Crystal record: V2Pd5 (C2/c)

The starting structure is a calculated one from the Alexandria database (agm003288592).

PBEsol: plane-wave DFT (our DFT code), gave the structure
HSE06: hybrid DFT (our DFT code), at the PBEsol geometry
PET-OMat-S: machine-learned potential, relaxed for itself

Computing times, on virtual CPUs of a shared AMD EPYC server
Method | k-points | One run
PBEsol (our DFT code) | 7×7×5 | 1.9 min on 2 CPUs
r2SCAN (VASP) | 7×7×5 | not given
TASK (VASP) | 7×7×5 | not given
HSE06 (our DFT code) | 7×7×5 | 3.4 min on 16 CPUs
PET-OMat-S | n/a | under 1 s on 1 CPU
PBEsol+DMFT (w2dynamics) | 8×8×6 | not given
One run is the wall time to compute the 14-atom cell from scratch, at fixed geometry with those k-points, plus any analysis of its bands, orbitals and charges, which differs between methods. DMFT's k-points and times are for primitive cells, which can have fewer atoms, and one run covers its bands and all the iterations of its loop.

HSE06 tends to make a metal's bands too wide and its moments too large, so a GGA is often nearer to measurement. The density of states is a broadened average over interpolated bands, and can be 20% or more from the value at the Fermi level itself. Bulk V2Pd5 was computed with parallel spins. At its relaxed geometry under PBEsol, one antiparallel start ends within 15 meV per magnetic atom, so the true order is left open.

The crystal is monoclinic (C2/c). Its primitive cell in fractional coordinates:
a, b, c = 6.496, 6.496, 6.987 Å; α, β, γ = 94.07°, 94.07°, 42.1°
V 0.9081 0.2519 0.6046
V 0.0919 0.7481 0.3954
V 0.7481 0.0919 0.8954
V 0.2519 0.9081 0.1046
Pd 0.3045 0.6955 0.75
Pd 0.6955 0.3045 0.25
Pd 0.806 0.4557 0.9573
Pd 0.194 0.5443 0.0427
Pd 0.5443 0.194 0.5427
Pd 0.4557 0.806 0.4573
Pd 0.0456 0.3802 0.3227
Pd 0.9544 0.6198 0.6773
Pd 0.6198 0.9544 0.1773
Pd 0.3802 0.0456 0.8227

Property | PBEsol | HSE06 | PET-OMat-S
Formation energy (eV/atom) | −0.219 | n/a | −0.220
Spin moment per atom (μB) | 0.13 | 0.64 | n/a
Volume per atom (Å³) | 14.08 | n/a | 14.75
Bulk modulus (GPa) | 208 | n/a | 165
Density of states within 0.4 eV of E_F (states/eV per atom) | 1.06 | 0.46 | n/a
Shear modulus (GPa) | 65 | n/a | 59

It has no band gap in PBEsol, and the states at the Fermi level are mainly V d and Pd d. It has none in HSE06 either. Dynamical mean-field theory (PBEsol+DMFT in w2dynamics; U = 5.1 eV and J = 0.7 eV on Pd d; U = 4.9 eV and J = 0.64 eV on V d) describes the paramagnet at 600 K. Such results depend on U and J. The paramagnet is a metal whose quasiparticles are damped, so its mass enhancement is rough. It has a mass enhancement of 1.9 and unscreened d moments of up to 1.1 μB.

At 0 K, PBEsol finds no imaginary vibration at the zone centre.